Relaxed structures: AuGaSe2

In AuGaSe2, every Au atom was replaced by Cu or Ag. Each began in the structure of AuGaSe2, and the atoms and the lattice relaxed within its symmetry.

AuGaSe2 (P42/m), relaxed in LDA (GPAW):
{"group": "P4_2/m", "cell": {"a": 5.819, "c": 6.321}, "sites": [["Au", "2c", 0, 0.5, 0], ["Ga", "2e", 0, 0, 0.25], ["Se", "4j", 0.1806, 0.7357, 0.5]]}

CuGaSe2 (P42/m), relaxed in r2SCAN (VASP):
{"group": "P4_2/m", "cell": {"a": 5.906, "c": 6.309}, "sites": [["Cu", "2c", 0, 0.5, 0], ["Ga", "2e", 0, 0, 0.25], ["Se", "4j", 0.2038, 0.7573, 0.5]]}

CuGaSe2 (P42/m), relaxed in LDA (GPAW):
{"group": "P4_2/m", "cell": {"a": 5.581, "c": 6.189}, "sites": [["Cu", "2c", 0, 0.5, 0], ["Ga", "2e", 0, 0, 0.25], ["Se", "4j", 0.2045, 0.7312, 0.5]]}

AgGaSe2 (P42/m), relaxed in LDA (GPAW):
{"group": "P4_2/m", "cell": {"a": 5.918, "c": 6.195}, "sites": [["Ag", "2c", 0, 0.5, 0], ["Ga", "2e", 0, 0, 0.25], ["Se", "4j", 0.1812, 0.7399, 0.5]]}

AgGaSe2 (P42/m), held on the lattice of AuGaSe2, relaxed in LDA (GPAW):
{"group": "P4_2/m", "cell": {"a": 5.817, "c": 6.323}, "sites": [["Ag", "2c", 0, 0.5, 0], ["Ga", "2e", 0, 0, 0.25], ["Se", "4j", 0.1779, 0.735, 0.5]]}
